Relaxed structures: ZnP2

In ZnP2, one P atom in 16 (site 4 of 4) was replaced by B or Au. All runs used one cell of 24 atoms, in which the atoms and the lattice relaxed.

ZnP2 (P21/c), relaxed in r2SCAN+D3(BJ):
{"group": "P2_1/c", "cell": {"a": 8.758, "b": 7.222, "c": 7.493, "beta": 102.36}, "sites": [["P", "4e", 0.0762, 0.7434, 0.895], ["P", "4e", 0.2351, 0.5189, 0.4397], ["P", "4e", 0.2425, 0.5149, 0.9286], ["P", "4e", 0.376, 0.5732, 0.7164], ["Zn", "4e", 0.0825, 0.2474, 0.3944], ["Zn", "4e", 0.3924, 0.5961, 0.2244]]}

B substituting for P (site 4 of 4) in ZnP2 (P21/c), 1 in 16, spin-polarized, relaxed in r2SCAN:
24
Lattice="0.0054 7.2329 0.0034 -1.5679 0.002 7.1584 8.8483 0.0066 0.0608" pbc="T T T"
P 6.684 0.152 0.478
P 6.606 3.517 0.519
P 8.001 1.865 0.806
Zn 7.944 5.416 0.802
Zn 3.095 4.281 1.62
P 3.007 6.695 1.587
Zn 4.922 0.73 2.005
P 5.08 3.119 2.055
P 0.103 5.421 2.849
Zn 0.189 1.836 2.863
P 1.47 7.102 3.115
P 1.463 3.769 3.295
P 5.817 0.145 4.144
P 5.854 3.506 4.084
P 7.194 1.814 4.395
Zn 7.133 5.455 4.379
B 2.083 3.967 5.133
Zn 2.429 6.352 5.232
Zn 3.924 3.084 5.54
P 4.26 0.56 5.643
Zn -0.581 1.867 6.426
P -0.674 5.381 6.405
P 0.784 3.768 6.568
P 0.643 7.095 6.727

B substituting for P (site 4 of 4) in ZnP2 (P21/c), 1 in 16, spin-polarized, relaxed in PBEsol (doubtful):
24
Lattice="0.0045 7.2078 0.0019 -1.5426 0.0008 7.038 8.815 0.0055 0.0838" pbc="T T T"
P 6.641 0.158 0.49
P 6.581 3.51 0.505
P 7.968 1.86 0.811
Zn 7.895 5.413 0.803
Zn 3.088 4.283 1.604
P 2.99 6.675 1.567
Zn 4.881 0.739 1.979
P 5.051 3.107 2.032
Zn 0.225 1.838 2.824
P 0.116 5.412 2.801
P 1.473 7.087 3.103
P 1.479 3.756 3.256
P 5.791 0.142 4.083
P 5.831 3.495 4.053
P 7.171 1.804 4.343
Zn 7.102 5.434 4.328
B 2.114 4.031 5.06
Zn 2.504 6.174 5.165
Zn 3.888 3.058 5.449
P 4.21 0.569 5.551
Zn -0.527 1.851 6.327
P -0.643 5.359 6.306
P 0.818 3.744 6.461
P 0.677 7.071 6.584

B substituting for P (site 4 of 4) in ZnP2 (P21/c), 1 in 16, spin-polarized, relaxed in r2SCAN+D3(BJ):
24
Lattice="0.0068 7.1885 0.0038 -1.5577 0.0021 7.1124 8.804 0.0083 0.0634" pbc="T T T"
P 6.647 0.151 0.481
P 6.572 3.503 0.512
P 7.963 1.857 0.804
Zn 7.903 5.387 0.799
Zn 3.083 4.258 1.612
P 2.997 6.656 1.579
Zn 4.893 0.73 1.992
P 5.052 3.105 2.043
Zn 0.191 1.825 2.845
P 0.102 5.389 2.831
P 1.468 7.063 3.103
P 1.46 3.742 3.271
P 5.787 0.143 4.115
P 5.823 3.49 4.065
P 7.162 1.804 4.37
Zn 7.096 5.423 4.354
B 2.076 3.938 5.102
Zn 2.428 6.306 5.201
Zn 3.908 3.061 5.506
P 4.236 0.559 5.608
Zn -0.573 1.854 6.387
P -0.669 5.348 6.364
P 0.785 3.74 6.531
P 0.647 7.055 6.679

Au substituting for P (site 4 of 4) in ZnP2 (P21/c), 1 in 16, relaxed in r2SCAN:
24
Lattice="0.0641 7.2685 -0.0242 -1.5981 -0.0398 7.59 8.7165 0.0778 -0.0065" pbc="T T T"
P 6.51 0.197 0.382
P 6.516 3.586 0.603
Zn 7.875 5.527 0.737
P 7.864 1.873 0.763
P 3.026 6.779 1.646
Zn 3.199 4.426 1.711
Zn 4.894 0.769 2.141
P 5.061 3.166 2.231
Zn 0.054 1.798 2.916
P 1.362 3.744 2.941
P 0.041 5.489 2.896
P 1.445 7.138 3.183
P 5.821 3.583 4.288
P 5.764 0.189 4.376
P 7.163 1.872 4.638
Zn 7.181 5.518 4.627
Au 1.774 3.797 5.211
Zn 2.233 6.817 5.422
P 4.204 0.578 5.912
Zn 4.1 3.017 5.964
P -0.631 5.278 6.82
Zn -0.663 1.827 6.856
P 0.612 7.062 7.17
P 0.784 3.648 7.278

Au substituting for P (site 4 of 4) in ZnP2 (P21/c), 1 in 16, relaxed in PBEsol:
24
Lattice="0.0512 7.225 -0.0296 -1.5959 -0.0427 7.5292 8.6647 0.0623 -0.0148" pbc="T T T"
P 6.453 0.18 0.384
P 6.468 3.556 0.56
P 7.821 1.852 0.74
Zn 7.796 5.487 0.7
P 2.993 6.747 1.627
Zn 3.192 4.419 1.721
Zn 4.869 0.753 2.12
P 5.024 3.125 2.194
Zn 0.054 1.789 2.891
P 1.361 3.725 2.948
P 0.027 5.444 2.855
P 1.421 7.102 3.154
P 5.725 0.166 4.309
P 5.771 3.546 4.252
P 7.123 1.843 4.585
Zn 7.115 5.465 4.564
Au 1.775 3.852 5.216
Zn 2.22 6.666 5.365
P 4.161 0.558 5.845
Zn 4.076 2.958 5.896
Zn -0.67 1.798 6.785
P -0.657 5.256 6.756
P 0.605 7.025 7.091
P 0.721 3.624 7.255

Au substituting for P (site 4 of 4) in ZnP2 (P21/c), 1 in 16, relaxed in r2SCAN+D3(BJ):
24
Lattice="0.0641 7.2166 -0.0373 -1.5742 -0.0536 7.5408 8.6625 0.0777 0.0095" pbc="T T T"
P 6.464 0.188 0.388
P 6.475 3.56 0.615
Zn 7.821 5.487 0.727
P 7.822 1.853 0.769
P 3.012 6.738 1.63
Zn 3.196 4.403 1.697
Zn 4.872 0.757 2.143
P 5.03 3.14 2.238
Zn 0.054 1.78 2.897
P 1.344 3.718 2.887
P 0.032 5.458 2.86
P 1.441 7.09 3.161
P 5.781 3.559 4.286
P 5.734 0.176 4.359
P 7.126 1.856 4.627
Zn 7.142 5.471 4.61
Au 1.792 3.774 5.147
Zn 2.234 6.717 5.376
P 4.174 0.561 5.881
Zn 4.075 2.989 5.95
Zn -0.634 1.798 6.806
P -0.606 5.216 6.767
P 0.628 6.997 7.114
P 0.82 3.601 7.219
